Relaxed structures: K4Au2PBi

A uniaxial stress strained K4Au2PBi along [100]. Positive strain is tensile. Indices refer to the conventional cell of the ordered crystal (Amm2). The atoms and the rest of the lattice relaxed, so that the only stress is the imposed one.

K4Au2PBi (Amm2), relaxed in PBEsol (VASP):
{"group": "Amm2", "cell": {"a": 6.481, "b": 10.207, "c": 7.561}, "sites": [["Au", "4c", 0.2708, 0, 0.6915], ["Bi", "2a", 0, 0, 0.4138], ["K", "4d", 0, 0.1656, 0], ["K", "4e", 0.5, 0.1782, 0.3205], ["P", "2b", 0.5, 0, 0.9359]]}

K4Au2PBi (Amm2), relaxed in r2SCAN (VASP):
{"group": "Amm2", "cell": {"a": 6.615, "b": 10.263, "c": 7.582}, "sites": [["Au", "4c", 0.2727, 0, 0.6913], ["Bi", "2a", 0, 0, 0.4168], ["K", "4d", 0, 0.164, 0.9974], ["K", "4e", 0.5, 0.1772, 0.3223], ["P", "2b", 0.5, 0, 0.9348]]}

K4Au2PBi (Amm2), -2% uniaxial strain along [100], relaxed in HSE06 (VASP):
{"group": "Amm2", "cell": {"a": 6.53, "b": 10.335, "c": 7.712}, "sites": [["Au", "4c", 0.269, 0, 0.692], ["Bi", "2a", 0, 0, 0.4174], ["K", "4d", 0, 0.1656, 0.0044], ["K", "4e", 0.5, 0.178, 0.316], ["P", "2b", 0.5, 0, 0.9315]]}

K4Au2PBi (Amm2), -2% uniaxial strain along [100], relaxed in PBEsol (VASP):
{"group": "Amm2", "cell": {"a": 6.352, "b": 10.196, "c": 7.652}, "sites": [["Au", "4c", 0.2666, 0, 0.6925], ["Bi", "2a", 0, 0, 0.4113], ["K", "4d", 0, 0.1661, 0.0034], ["K", "4e", 0.5, 0.1787, 0.3179], ["P", "2b", 0.5, 0, 0.9348]]}

K4Au2PBi (Amm2), -2% uniaxial strain along [100], relaxed in r2SCAN (VASP):
{"group": "Amm2", "cell": {"a": 6.484, "b": 10.252, "c": 7.672}, "sites": [["Au", "4c", 0.2696, 0, 0.6919], ["Bi", "2a", 0, 0, 0.4144], ["K", "4d", 0, 0.1644, 0.0008], ["K", "4e", 0.5, 0.1777, 0.3199], ["P", "2b", 0.5, 0, 0.9342]]}

K4Au2PBi (Amm2), -1% uniaxial strain along [100], relaxed in HSE06 (VASP):
{"group": "Amm2", "cell": {"a": 6.596, "b": 10.339, "c": 7.666}, "sites": [["Au", "4c", 0.2706, 0, 0.6918], ["Bi", "2a", 0, 0, 0.4187], ["K", "4d", 0, 0.1655, 0.0029], ["K", "4e", 0.5, 0.1778, 0.317], ["P", "2b", 0.5, 0, 0.9317]]}

K4Au2PBi (Amm2), -1% uniaxial strain along [100], relaxed in PBEsol (VASP):
{"group": "Amm2", "cell": {"a": 6.416, "b": 10.201, "c": 7.606}, "sites": [["Au", "4c", 0.2688, 0, 0.6919], ["Bi", "2a", 0, 0, 0.4125], ["K", "4d", 0, 0.1659, 0.0017], ["K", "4e", 0.5, 0.1784, 0.3193], ["P", "2b", 0.5, 0, 0.9354]]}

K4Au2PBi (Amm2), -1% uniaxial strain along [100], relaxed in r2SCAN (VASP):
{"group": "Amm2", "cell": {"a": 6.55, "b": 10.257, "c": 7.626}, "sites": [["Au", "4c", 0.2713, 0, 0.6915], ["Bi", "2a", 0, 0, 0.4156], ["K", "4d", 0, 0.1642, 0.9991], ["K", "4e", 0.5, 0.1774, 0.3211], ["P", "2b", 0.5, 0, 0.9345]]}

K4Au2PBi (Amm2), +1% uniaxial strain along [100], relaxed in HSE06 (VASP):
{"group": "Amm2", "cell": {"a": 6.729, "b": 10.349, "c": 7.577}, "sites": [["Au", "4c", 0.2732, 0, 0.6915], ["Bi", "2a", 0, 0, 0.4213], ["K", "4d", 0, 0.1654, 0.9999], ["K", "4e", 0.5, 0.1776, 0.3188], ["P", "2b", 0.5, 0, 0.9321]]}

K4Au2PBi (Amm2), +1% uniaxial strain along [100], relaxed in PBEsol (VASP):
{"group": "Amm2", "cell": {"a": 6.546, "b": 10.212, "c": 7.517}, "sites": [["Au", "4c", 0.2725, 0, 0.6912], ["Bi", "2a", 0, 0, 0.4152], ["K", "4d", 0, 0.1654, 0.9983], ["K", "4e", 0.5, 0.178, 0.3216], ["P", "2b", 0.5, 0, 0.9364]]}

K4Au2PBi (Amm2), +1% uniaxial strain along [100], relaxed in r2SCAN (VASP):
{"group": "Amm2", "cell": {"a": 6.682, "b": 10.27, "c": 7.537}, "sites": [["Au", "4c", 0.2741, 0, 0.6911], ["Bi", "2a", 0, 0, 0.4181], ["K", "4d", 0, 0.1638, 0.9956], ["K", "4e", 0.5, 0.177, 0.3236], ["P", "2b", 0.5, 0, 0.935]]}

K4Au2PBi (Amm2), +2% uniaxial strain along [100], relaxed in HSE06 (VASP):
{"group": "Amm2", "cell": {"a": 6.796, "b": 10.355, "c": 7.534}, "sites": [["Au", "4c", 0.2742, 0, 0.6915], ["Bi", "2a", 0, 0, 0.4226], ["K", "4d", 0, 0.1653, 0.9985], ["K", "4e", 0.5, 0.1775, 0.3195], ["P", "2b", 0.5, 0, 0.9321]]}

K4Au2PBi (Amm2), +2% uniaxial strain along [100], relaxed in PBEsol (VASP):
{"group": "Amm2", "cell": {"a": 6.611, "b": 10.218, "c": 7.475}, "sites": [["Au", "4c", 0.2741, 0, 0.691], ["Bi", "2a", 0, 0, 0.4166], ["K", "4d", 0, 0.1652, 0.9966], ["K", "4e", 0.5, 0.1778, 0.3226], ["P", "2b", 0.5, 0, 0.9367]]}

K4Au2PBi (Amm2), +2% uniaxial strain along [100], relaxed in r2SCAN (VASP):
{"group": "Amm2", "cell": {"a": 6.749, "b": 10.277, "c": 7.493}, "sites": [["Au", "4c", 0.2751, 0, 0.6911], ["Bi", "2a", 0, 0, 0.4193], ["K", "4d", 0, 0.1637, 0.9939], ["K", "4e", 0.5, 0.1769, 0.3246], ["P", "2b", 0.5, 0, 0.9351]]}

K4Au2PBi (Amm2), +2% uniaxial strain along [100], other dimensions held, relaxed in HSE06 (VASP):
{"group": "Amm2", "cell": {"a": 6.796, "b": 10.343, "c": 7.622}, "sites": [["Au", "4c", 0.2736, 0, 0.6916], ["Bi", "2a", 0, 0, 0.4243], ["K", "4d", 0, 0.1651, 0.0003], ["K", "4e", 0.5, 0.1779, 0.318], ["P", "2b", 0.5, 0, 0.9295]]}

K4Au2PBi (Amm2), +2% uniaxial strain along [100], other dimensions held, relaxed in PBEsol (VASP):
{"group": "Amm2", "cell": {"a": 6.611, "b": 10.207, "c": 7.561}, "sites": [["Au", "4c", 0.2735, 0, 0.6911], ["Bi", "2a", 0, 0, 0.4186], ["K", "4d", 0, 0.165, 0.9983], ["K", "4e", 0.5, 0.1781, 0.3212], ["P", "2b", 0.5, 0, 0.934]]}

K4Au2PBi (Amm2), +2% uniaxial strain along [100], other dimensions held, relaxed in r2SCAN (VASP):
{"group": "Amm2", "cell": {"a": 6.749, "b": 10.263, "c": 7.581}, "sites": [["Au", "4c", 0.2745, 0, 0.6912], ["Bi", "2a", 0, 0, 0.4212], ["K", "4d", 0, 0.1634, 0.9956], ["K", "4e", 0.5, 0.1771, 0.3232], ["P", "2b", 0.5, 0, 0.9325]]}
